Relaxed structures: Y3Au2Zn

Films of Y3Au2Zn with (110) faces were cut to different thicknesses. Each has the bulk's composition, and bare surfaces. The in-plane lattice was held at the bulk's, and all atoms relaxed.

Y3Au2Zn (P4/mmm), relaxed in r2SCAN:
{"group": "P4/mmm", "cell": {"a": 3.575, "c": 10.74}, "sites": [["Au", "2h", 0.5, 0.5, 0.1724], ["Y", "1a", 0, 0, 0], ["Y", "2g", 0, 0, 0.3345], ["Zn", "1d", 0.5, 0.5, 0.5]]}

Y3Au2Zn (P4/mmm), relaxed in r2SCAN+SOC:
{"group": "P4/mmm", "cell": {"a": 3.569, "c": 10.737}, "sites": [["Au", "2h", 0.5, 0.5, 0.1729], ["Y", "1a", 0, 0, 0], ["Y", "2g", 0, 0, 0.3337], ["Zn", "1d", 0.5, 0.5, 0.5]]}

The (110) surface of Y3Au2Zn (P4/mmm), 5.0 Å film, relaxed in r2SCAN:
12
Lattice="10.7332 0 0 0 5.057 0 0 0 15.5134" pbc="T T F"
Y 3.534 2.528 6.422
Y 7.199 2.528 6.422
Y 0 2.528 6.455
Zn 5.367 0 6.714
Au 1.819 0 6.766
Au 8.915 0 6.766
Au 1.819 2.528 8.747
Au 8.915 2.528 8.747
Zn 5.367 2.528 8.8
Y 0 0 9.059
Y 3.534 0 9.092
Y 7.199 0 9.092

The (110) surface of Y3Au2Zn (P4/mmm), 5.0 Å film, relaxed in PBEsol:
12
Lattice="10.6037 0 0 0 5.0071 0 0 0 15.5134" pbc="T T F"
Y 0 2.504 6.448
Y 3.496 2.504 6.428
Y 7.107 2.504 6.428
Zn 5.302 0 6.735
Au 1.793 0 6.787
Au 8.811 0 6.787
Au 1.793 2.504 8.726
Au 8.811 2.504 8.726
Zn 5.302 2.504 8.778
Y 0 0 9.066
Y 3.496 0 9.086
Y 7.107 0 9.086

The (110) surface of Y3Au2Zn (P4/mmm), 5.0 Å film, relaxed in r2SCAN+SOC:
12
Lattice="10.7313 0 0 0 5.0465 0 0 0 15.5134" pbc="T T F"
Y 3.528 2.523 6.423
Y 7.203 2.523 6.423
Y 0 2.523 6.466
Zn 5.366 0 6.718
Au 1.829 0 6.773
Au 8.903 0 6.773
Au 1.829 2.523 8.741
Au 8.903 2.523 8.741
Zn 5.366 2.523 8.795
Y 0 0 9.048
Y 3.528 0 9.09
Y 7.203 0 9.09

The (110) surface of Y3Au2Zn (P4/mmm), 7.5 Å film, relaxed in r2SCAN:
18
Lattice="10.7332 0 0 0 5.057 0 0 0 18.0268" pbc="T T F"
Zn 5.367 0 6.536
Y 0 2.528 6.526
Y 3.572 2.528 6.477
Y 7.161 2.528 6.477
Au 1.826 0 6.685
Au 8.908 0 6.685
Y 0 0 9.013
Y 3.604 0 9.013
Y 7.129 0 9.013
Au 1.924 2.528 9.013
Zn 5.367 2.528 9.013
Au 8.809 2.528 9.013
Au 1.826 0 11.342
Au 8.908 0 11.342
Zn 5.367 0 11.491
Y 0 2.528 11.501
Y 3.572 2.528 11.549
Y 7.161 2.528 11.549

The (110) surface of Y3Au2Zn (P4/mmm), 7.5 Å film, relaxed in PBEsol:
18
Lattice="10.6037 0 0 0 5.0071 0 0 0 18.0268" pbc="T T F"
Y 0 2.504 6.528
Y 3.526 2.504 6.502
Y 7.077 2.504 6.502
Zn 5.302 0 6.573
Au 1.803 0 6.707
Au 8.8 0 6.707
Y 0 0 9.013
Y 3.567 0 9.013
Y 7.037 0 9.013
Au 1.893 2.504 9.013
Zn 5.302 2.504 9.013
Au 8.711 2.504 9.013
Au 1.803 0 11.32
Au 8.8 0 11.32
Zn 5.302 0 11.454
Y 0 2.504 11.499
Y 3.526 2.504 11.525
Y 7.077 2.504 11.525

The (110) surface of Y3Au2Zn (P4/mmm), 7.5 Å film, relaxed in r2SCAN+SOC:
18
Lattice="10.7313 0 0 0 5.0465 0 0 0 18.0268" pbc="T T F"
Zn 5.366 0 6.538
Y 0 2.523 6.541
Y 3.564 2.523 6.475
Y 7.168 2.523 6.475
Au 1.825 0 6.691
Au 8.906 0 6.691
Y 0 0 9.013
Y 3.598 0 9.013
Y 7.134 0 9.013
Au 1.95 2.523 9.013
Zn 5.366 2.523 9.013
Au 8.781 2.523 9.013
Au 1.825 0 11.336
Au 8.906 0 11.336
Zn 5.366 0 11.489
Y 0 2.523 11.486
Y 3.564 2.523 11.552
Y 7.168 2.523 11.552

The (110) surface of Y3Au2Zn (P4/mmm), 10.1 Å film, relaxed in r2SCAN:
24
Lattice="10.7332 0 0 0 5.057 0 0 0 20.5403" pbc="T T F"
Y 0 2.528 6.439
Y 3.553 2.528 6.446
Y 7.18 2.528 6.446
Zn 5.367 0 6.621
Au 1.83 0 6.702
Au 8.903 0 6.702
Au 1.825 2.528 8.841
Au 8.908 2.528 8.841
Zn 5.367 2.528 8.905
Y 0 0 9.037
Y 3.583 0 9.062
Y 7.15 0 9.062
Y 0 2.528 11.503
Y 3.583 2.528 11.478
Y 7.15 2.528 11.478
Zn 5.367 0 11.635
Au 1.825 0 11.699
Au 8.908 0 11.699
Au 1.83 2.528 13.839
Au 8.903 2.528 13.839
Zn 5.367 2.528 13.919
Y 0 0 14.101
Y 3.553 0 14.094
Y 7.18 0 14.094

The (110) surface of Y3Au2Zn (P4/mmm), 10.1 Å film, relaxed in PBEsol:
24
Lattice="10.6037 0 0 0 5.0071 0 0 0 20.5403" pbc="T T F"
Y 0 2.504 6.463
Y 3.512 2.504 6.482
Y 7.092 2.504 6.482
Au 1.809 0 6.742
Zn 5.302 0 6.67
Au 8.795 0 6.742
Au 1.798 2.504 8.843
Au 8.805 2.504 8.843
Zn 5.302 2.504 8.915
Y 0 0 9.058
Y 3.549 0 9.082
Y 7.055 0 9.082
Y 0 2.504 11.482
Y 3.549 2.504 11.458
Y 7.055 2.504 11.458
Zn 5.302 0 11.625
Au 1.798 0 11.697
Au 8.805 0 11.697
Au 1.809 2.504 13.798
Au 8.795 2.504 13.798
Zn 5.302 2.504 13.87
Y 0 0 14.078
Y 3.512 0 14.058
Y 7.092 0 14.058

The (110) surface of Y3Au2Zn (P4/mmm), 10.1 Å film, relaxed in r2SCAN+SOC:
24
Lattice="10.7313 0 0 0 5.0465 0 0 0 20.5403" pbc="T T F"
Y 0 2.523 6.448
Y 3.546 2.523 6.435
Y 7.185 2.523 6.435
Zn 5.366 0 6.627
Au 1.831 0 6.715
Au 8.901 0 6.715
Au 1.837 2.523 8.817
Au 8.894 2.523 8.817
Zn 5.366 2.523 8.889
Y 0 0 9.046
Y 3.571 0 9.067
Y 7.16 0 9.067
Y 0 2.523 11.494
Y 3.571 2.523 11.473
Y 7.16 2.523 11.473
Au 1.837 0 11.723
Zn 5.366 0 11.652
Au 8.894 0 11.723
Au 1.831 2.523 13.825
Au 8.901 2.523 13.825
Zn 5.366 2.523 13.913
Y 0 0 14.092
Y 3.546 0 14.105
Y 7.185 0 14.105

The (110) surface of Y3Au2Zn (P4/mmm), 12.6 Å film, relaxed in r2SCAN:
30
Lattice="10.7332 0 0 0 5.057 0 0 0 23.0537" pbc="T T F"
Y 3.564 2.528 6.428
Y 7.169 2.528 6.428
Y 0 2.528 6.477
Zn 5.367 0 6.553
Au 1.816 0 6.686
Au 8.917 0 6.686
Au 1.864 2.528 8.902
Zn 5.367 2.528 8.93
Au 8.87 2.528 8.902
Y 0 0 9.04
Y 3.596 0 9.026
Y 7.137 0 9.026
Au 1.852 0 11.527
Zn 5.367 0 11.527
Au 8.881 0 11.527
Y 0 2.528 11.527
Y 3.608 2.528 11.527
Y 7.125 2.528 11.527
Y 0 0 14.014
Y 3.596 0 14.028
Y 7.137 0 14.028
Zn 5.367 2.528 14.124
Au 1.864 2.528 14.152
Au 8.87 2.528 14.152
Au 1.816 0 16.368
Au 8.917 0 16.368
Zn 5.367 0 16.5
Y 0 2.528 16.577
Y 3.564 2.528 16.625
Y 7.169 2.528 16.625

The (110) surface of Y3Au2Zn (P4/mmm), 12.6 Å film, relaxed in PBEsol:
30
Lattice="10.6037 0 0 0 5.0071 0 0 0 23.0537" pbc="T T F"
Y 0 2.504 6.524
Y 3.519 2.504 6.482
Y 7.084 2.504 6.482
Zn 5.302 0 6.625
Au 1.795 0 6.743
Au 8.808 0 6.743
Au 1.843 2.504 8.93
Au 8.761 2.504 8.93
Zn 5.302 2.504 8.96
Y 0 0 9.077
Y 3.562 0 9.056
Y 7.042 0 9.056
Au 1.832 0 11.527
Zn 5.302 0 11.527
Au 8.772 0 11.527
Y 0 2.504 11.527
Y 3.577 2.504 11.527
Y 7.027 2.504 11.527
Y 0 0 13.977
Y 3.562 0 13.998
Y 7.042 0 13.998
Au 1.843 2.504 14.124
Zn 5.302 2.504 14.094
Au 8.761 2.504 14.124
Au 1.795 0 16.31
Au 8.808 0 16.31
Zn 5.302 0 16.429
Y 0 2.504 16.53
Y 3.519 2.504 16.572
Y 7.084 2.504 16.572

The (110) surface of Y3Au2Zn (P4/mmm), 12.6 Å film, relaxed in r2SCAN+SOC:
30
Lattice="10.7313 0 0 0 5.0465 0 0 0 23.0537" pbc="T T F"
Y 3.553 2.523 6.43
Y 7.178 2.523 6.43
Y 0 2.523 6.495
Zn 5.366 0 6.558
Au 1.815 0 6.702
Au 8.916 0 6.702
Au 1.875 2.523 8.895
Zn 5.366 2.523 8.927
Au 8.856 2.523 8.895
Y 3.588 0 9.028
Y 7.143 0 9.028
Y 0 0 9.051
Au 1.858 0 11.527
Zn 5.366 0 11.527
Au 8.873 0 11.527
Y 0 2.523 11.527
Y 3.598 2.523 11.527
Y 7.133 2.523 11.527
Y 0 0 14.002
Y 3.588 0 14.026
Y 7.143 0 14.026
Zn 5.366 2.523 14.127
Au 1.875 2.523 14.159
Au 8.856 2.523 14.159
Au 1.815 0 16.352
Au 8.916 0 16.352
Zn 5.366 0 16.496
Y 0 2.523 16.559
Y 3.553 2.523 16.624
Y 7.178 2.523 16.624
